BaSrPd2Ga2 (P-3m1)

The starting structure is a calculated one from the Alexandria database (agm004753876).

Structure relaxed by r2SCAN in a DFT program. Relaxed separately: the hybrid HSE06.

Computing times, on virtual CPUs of a shared AMD EPYC server
Method | k-points | One run
r2SCAN | 10×10×4 | 63 s on 1 CPU
r2SCAN+SOC | 10×10×4 | 2 min on 1 CPU
HISS | 8×8×3 | 47 s on 4 CPUs
HSE06 | 8×8×3 | 45 s on 4 CPUs
One run is the wall time to compute the 6-atom cell from scratch, at fixed geometry with those k-points, plus any analysis of its bands, orbitals and charges, which differs between methods.

The plasma energy is the unscreened one, from the bands' slopes on the Fermi surface, which was sampled on a fine grid of its own, and not on the k-mesh. It is not the plasmon's energy, which is shifted by transitions between bands. Among metals that have been measured, Drude fits to optical data mostly come within 10% of such values for simple and noble metals. They are up to about 40% lower for transition metals and their compounds, and lower still for strongly correlated ones. The mean over directions is a root mean square, and can be far from the value in any one direction: here the values in the basal plane and along c differ by a factor of up to 1.9. The product ρλ of resistivity and mean free path follows from the Fermi surface alone, which was sampled on a fine grid of its own, and not on the k-mesh. It assumes one mean free path λ for all electrons, and gives neither ρ nor λ by itself. The smaller it is, the less resistivity a thin film's or wire's surfaces add. As a guide to real films it is rough: among metals that have been measured, fits to resistivity against thickness match it for some, and are larger for most, at times tenfold. The mean over directions is a harmonic one, and can be far from the value in any one direction: here the values in the basal plane and along c differ by a factor of up to 2.4. HSE06 tends to make a metal's bands too wide and its moments too large, so a GGA is often nearer to measurement.

Formation energy (eV/atom): r2SCAN gives −0.662, HSE06 gives −0.683
Volume per atom (Å³): r2SCAN gives 25.85, HSE06 gives 26.26
Drude plasma energy (mean over directions), in eV: r2SCAN gives 4.45
Resistivity times mean free path, ρλ (mean over directions), in 10⁻¹⁶ Ω m²: r2SCAN gives 15.9

It has no band gap in r2SCAN. It has none in HISS or HSE06 either.

At 0 K, PBEsol in a DFT program finds no imaginary vibration in a supercell of 192 atoms.

The crystal is trigonal (P-3m1). Its primitive cell in POSCAR format:
BaSrPd2Ga2
1.0
4.3828 0 0
-2.1914 3.7956 0
0 0 9.3238
Ga Sr Pd Ba
2 1 2 1
Direct
0.3333 0.6667 0.738
0.6667 0.3333 0.262
0 0 0.5
0.3333 0.6667 0.2627
0.6667 0.3333 0.7373
0 0 0